Ca2MgZnN (P4/mmm)

This crystal was built from Ca3ZnN (Pm-3m) by replacing 33.3% of the Ca by Mg in an ordered pattern.

r2SCAN: meta-GGA DFT (our DFT code), gave the structure
HSE06: hybrid DFT (our DFT code), relaxed for itself
PBEsol: plane-wave DFT (our DFT code), relaxed for itself
PET-MAD-S 1.6: machine-learned potential, relaxed for itself

Computing times, on virtual CPUs of a shared AMD EPYC server
Method | k-points | One run
r2SCAN (our DFT code) | 8×8×8 | 42 s on 1 CPU
r2SCAN (GPAW) | 8×8×8 | not given
PBEsol (our DFT code) | 8×8×8 | 28 s on 1 CPU
MGGAC (VASP) | 8×8×8 | not given
r2SCAN (our DFT code, second run) | 8×8×8 | 33 s on 1 CPU
HSE06 (our DFT code) | 7×7×7 | 54 s on 4 CPUs
HSE12s (our DFT code) | 7×7×7 | 44 s on 4 CPUs
PET-MAD-S 1.6 | n/a | under 1 s on 1 CPU
One run is the wall time to compute the 5-atom cell from scratch, at fixed geometry with those k-points, plus any analysis of its bands, orbitals and charges, which differs between methods.

HSE06 tends to make a metal's bands too wide and its moments too large, so a GGA is often nearer to measurement. The density of states is a broadened average over interpolated bands, and can be 20% or more from the value at the Fermi level itself.

data_Ca2MgZnN
_symmetry_space_group_name_H-M 'P4/mmm'
_symmetry_Int_Tables_number 123
_cell_length_a 4.927
_cell_length_b 4.927
_cell_length_c 4.204
_cell_angle_alpha 90
_cell_angle_beta 90
_cell_angle_gamma 90
loop_
_atom_site_label
_atom_site_fract_x
_atom_site_fract_y
_atom_site_fract_z
N1 0.5 0.5 0.5
Mg1 0.5 0.5 0
Ca1 0 0.5 0.5
Zn1 0 0 0

Property | r2SCAN | HSE06 | PBEsol | PET-MAD-S 1.6
Formation energy (eV/atom) | −0.513 | −0.397 | −0.479 | −0.558
Volume per atom (Å³) | 20.41 | 20.71 | 19.97 | 20.37
Bulk modulus (GPa) | n/a | 55 | 57 | 54
Density of states within 0.4 eV of E_F (states/eV per atom) | 0.54 | 0.46 | 0.58 | n/a
Shear modulus (GPa) | n/a | 36 | 38 | 36
Debye temperature from elasticity (K) | n/a | 420 | 429 | 420

It has no band gap in r2SCAN. It has none in HSE06 or HSE12s either.

At 0 K, PBEsol finds no imaginary vibration at the zone centre, though PET-MAD-S 1.6 finds it unstable, with imaginary vibration in a supercell of 80 atoms (down to 54i cm⁻¹).